Relaxed structures: WPt

One point defect at a time was put into WPt: Pt vacancy; W vacancy. The perfect cell has 32 atoms. Its lattice was held, and the atoms relaxed.

A neutral Pt vacancy in WPt (P4/mmm), 32-atom cell, relaxed in PBE (Quantum ESPRESSO):
{"group": "I4/mmm", "cell": {"a": 10.951, "c": 8.301}, "sites": [["Pt", "2b", 0, 0, 0.5], ["Pt", "4c", 0, 0.5, 0], ["Pt", "8h", 0.2497, 0.2497, 0], ["Pt", "8i", 0, 0.2468, 0], ["Pt", "8j", 0, 0.2512, 0.5], ["W", "16k", 0.1235, 0.3765, 0.25], ["W", "16m", 0.1215, 0.1215, 0.2449]]}

A neutral W vacancy in WPt (P4/mmm), 32-atom cell, relaxed in PBE (Quantum ESPRESSO):
{"group": "I4/mmm", "cell": {"a": 10.951, "c": 8.301}, "sites": [["Pt", "16k", 0.1244, 0.3756, 0.25], ["Pt", "16m", 0.1255, 0.1255, 0.2496], ["W", "2b", 0, 0, 0.5], ["W", "4c", 0, 0.5, 0], ["W", "8h", 0.2489, 0.2489, 0], ["W", "8i", 0, 0.2459, 0], ["W", "8j", 0, 0.2498, 0.5]]}
